Relaxed structures: Li2SrAsH

Films of Li2SrAsH with (100) faces were cut to different thicknesses. Each has the bulk's composition, and bare surfaces. Indices refer to the conventional cell of the ordered crystal (Cmcm). The in-plane lattice was held at the bulk's, and all atoms relaxed.

The (100) surface of Li2SrAsH (Cmcm), 4.2 Å film, relaxed in HSE06:
20
Lattice="11.1075 0 0 0 7.3031 0 0 0 15.1013" pbc="T T F"
Li 7.332 0.25 6.485
Li 7.332 3.401 6.485
Li 3.775 3.902 6.485
Li 3.775 7.053 6.485
As 2.314 1.826 6.629
As 8.793 5.477 6.629
H 5.554 0 6.802
Sr 10.463 1.826 6.772
H 5.554 3.652 6.802
Sr 0.644 5.477 6.772
H 0 0 8.299
Sr 4.91 1.826 8.329
H 0 3.652 8.299
Sr 6.198 5.477 8.329
As 7.868 1.826 8.472
As 3.24 5.477 8.472
Li 1.778 0.25 8.616
Li 1.778 3.401 8.616
Li 9.329 3.902 8.616
Li 9.329 7.053 8.616

The (100) surface of Li2SrAsH (Cmcm), 6.3 Å film, relaxed in HSE06:
30
Lattice="11.1075 0 0 0 7.3031 0 0 0 17.2027" pbc="T T F"
As 2.236 1.826 6.38
As 8.872 5.477 6.38
Li 7.3 0.146 6.561
Sr 10.376 1.826 6.637
Li 7.3 3.505 6.561
Li 3.807 3.798 6.561
Sr 0.732 5.477 6.637
Li 3.807 7.157 6.561
H 5.554 0 6.99
H 5.554 3.652 6.99
H 0 0 8.601
Li 1.835 0.532 8.601
Sr 4.936 1.826 8.601
As 8.016 1.826 8.601
Li 1.835 3.119 8.601
H 0 3.652 8.601
Li 9.272 4.184 8.601
As 3.091 5.477 8.601
Sr 6.172 5.477 8.601
Li 9.272 6.771 8.601
H 5.554 0 10.213
H 5.554 3.652 10.213
Li 7.3 0.146 10.642
Sr 10.376 1.826 10.566
Li 7.3 3.505 10.642
Li 3.807 3.798 10.642
Sr 0.732 5.477 10.566
Li 3.807 7.157 10.642
As 2.236 1.826 10.823
As 8.872 5.477 10.823

The (100) surface of Li2SrAsH (Cmcm), 8.4 Å film, relaxed in HSE06:
40
Lattice="11.1075 0 0 0 7.3031 0 0 0 19.304" pbc="T T F"
As 2.239 1.826 6.447
As 8.869 5.477 6.447
Li 7.29 0.164 6.57
Sr 10.373 1.826 6.644
Li 7.29 3.488 6.57
Li 3.818 3.815 6.57
Sr 0.735 5.477 6.644
Li 3.818 7.139 6.57
H 5.554 0 7.043
H 5.554 3.652 7.043
As 7.995 1.826 8.493
As 3.112 5.477 8.493
Li 1.854 0.486 8.631
Sr 4.904 1.826 8.641
Li 1.854 3.165 8.631
Li 9.254 4.138 8.631
Sr 6.203 5.477 8.641
Li 9.254 6.817 8.631
H 0 0 8.708
H 0 3.652 8.708
H 5.554 0 10.596
H 5.554 3.652 10.596
Li 7.408 0.486 10.673
Sr 10.458 1.826 10.663
Li 7.408 3.165 10.673
Li 3.7 4.138 10.673
Sr 0.65 5.477 10.663
Li 3.7 6.817 10.673
As 2.442 1.826 10.811
As 8.666 5.477 10.811
H 0 0 12.261
H 0 3.652 12.261
Li 1.736 0.164 12.734
Sr 4.819 1.826 12.66
Li 1.736 3.488 12.734
Li 9.372 3.815 12.734
Sr 6.289 5.477 12.66
Li 9.372 7.139 12.734
As 7.792 1.826 12.857
As 3.315 5.477 12.857
